Relaxed structures: Hf5Se6Te4

Sheets with different numbers of layers were taken from layered Hf5Se6Te4, stacked as in the bulk. Each sheet stands free in vacuum, and its atoms and in-plane lattice relaxed.

Hf5Se6Te4 (Cm), relaxed in rVV10:
{"group": "Cm", "cell": {"a": 14.715, "b": 3.874, "c": 14.976, "beta": 90.89}, "sites": [["Hf", "2a", 0.0023, 0, 0.0035], ["Hf", "2a", 0.1, 0.5, 0.8027], ["Hf", "2a", 0.1971, 0, 0.5967], ["Hf", "2a", 0.2996, 0.5, 0.3948], ["Hf", "2a", 0.401, 0, 0.2025], ["Se", "2a", 0.1306, 0.5, 0.9795], ["Se", "2a", 0.1724, 0, 0.4162], ["Se", "2a", 0.2233, 0, 0.7783], ["Se", "2a", 0.2739, 0.5, 0.2163], ["Se", "2a", 0.3742, 0, 0.0242], ["Se", "2a", 0.4286, 0, 0.3814], ["Te", "2a", 0.0499, 0, 0.1923], ["Te", "2a", 0.0536, 0.5, 0.6091], ["Te", "2a", 0.3426, 0.5, 0.5864], ["Te", "2a", 0.4509, 0.5, 0.8161]]}

A sheet of Hf5Se6Te4 (Cm), 1 layer, relaxed in r2SCAN+D3(BJ):
15
Lattice="3.8531 0 0 -1.9265 16.619 0 0 0 16.7775" pbc="T T F"
Te 1.927 14.504 6.406
Te 0 10.99 6.455
Se 1.927 1.216 6.906
Se 1.927 7.653 6.929
Se 0 4.403 6.973
Hf 0 13.311 8.213
Hf 0 0.022 8.337
Hf 1.927 9.943 8.299
Hf 1.927 3.362 8.488
Hf 0 6.601 8.471
Se 1.927 12.24 9.687
Se 0 15.448 9.779
Se 1.927 5.554 10.016
Te 0 8.927 10.184
Te 0 2.159 10.281

A sheet of Hf5Se6Te4 (Cm), 1 layer, relaxed in rVV10:
15
Lattice="3.8742 0 0 -1.9371 16.7761 0 0 0 16.7775" pbc="T T F"
Te 0 11.114 6.427
Te 1.937 14.633 6.392
Se 1.937 1.22 6.87
Se 0 4.445 6.921
Se 1.937 7.736 6.882
Hf 0 13.439 8.249
Hf 0 0.024 8.342
Hf 1.937 10.034 8.296
Hf 1.937 3.395 8.47
Hf 0 6.662 8.453
Se 1.937 12.341 9.741
Se 0 15.6 9.828
Se 1.937 5.605 10.033
Te 0 8.999 10.215
Te 0 2.187 10.307

A sheet of Hf5Se6Te4 (Cm), 2 layers, relaxed in r2SCAN+D3(BJ):
30
Lattice="3.8469 0 0 -1.9235 16.61 0 0 0 23.3395" pbc="T T F"
Te 0 10.987 6.399
Te 1.923 14.462 6.46
Se 1.923 7.586 6.837
Se 0 4.3 6.933
Se 1.923 1.12 6.959
Hf 1.923 9.884 8.206
Hf 0 13.251 8.251
Hf 0 6.526 8.376
Hf 1.923 16.569 8.421
Hf 1.923 3.298 8.483
Se 1.923 12.134 9.688
Se 0 15.361 9.861
Se 1.923 5.517 9.958
Te 0 8.855 10.063
Te 0 2.14 10.301
Te 0 11.242 13.026
Te 1.923 7.749 13.113
Se 1.923 14.576 13.435
Se 1.923 1.171 13.49
Se 0 4.453 13.484
Hf 0 6.702 14.94
Hf 1.923 10.075 14.851
Hf 0 13.407 14.9
Hf 0 0.123 15
Hf 1.923 3.364 15.002
Se 0 9.001 16.328
Se 1.923 12.241 16.37
Se 0 2.305 16.537
Te 1.923 5.637 16.796
Te 0 15.56 16.814

A sheet of Hf5Se6Te4 (Cm), 2 layers, relaxed in rVV10:
30
Lattice="3.8728 0 0 -1.9364 16.78 0 0 0 23.3395" pbc="T T F"
Te 0 11.156 6.377
Te 1.936 14.629 6.471
Se 1.936 7.698 6.789
Se 1.936 1.139 6.946
Se 0 4.36 6.885
Hf 1.936 10.009 8.2
Hf 0 13.418 8.309
Hf 0 6.611 8.35
Hf 1.936 3.356 8.476
Hf 1.936 16.766 8.455
Se 1.936 12.263 9.757
Se 0 15.548 9.941
Se 1.936 5.598 9.977
Te 0 8.955 10.084
Te 0 2.201 10.343
Te 0 11.328 13.002
Te 1.936 7.815 13.086
Se 1.936 1.16 13.421
Se 0 4.487 13.429
Se 1.936 14.694 13.377
Hf 0 6.743 14.939
Hf 1.936 10.159 14.875
Hf 0 13.525 14.889
Hf 0 0.099 14.965
Hf 1.936 3.37 14.974
Se 0 9.058 16.372
Se 1.936 12.355 16.403
Se 0 2.299 16.54
Te 1.936 5.652 16.824
Te 0 15.704 16.824
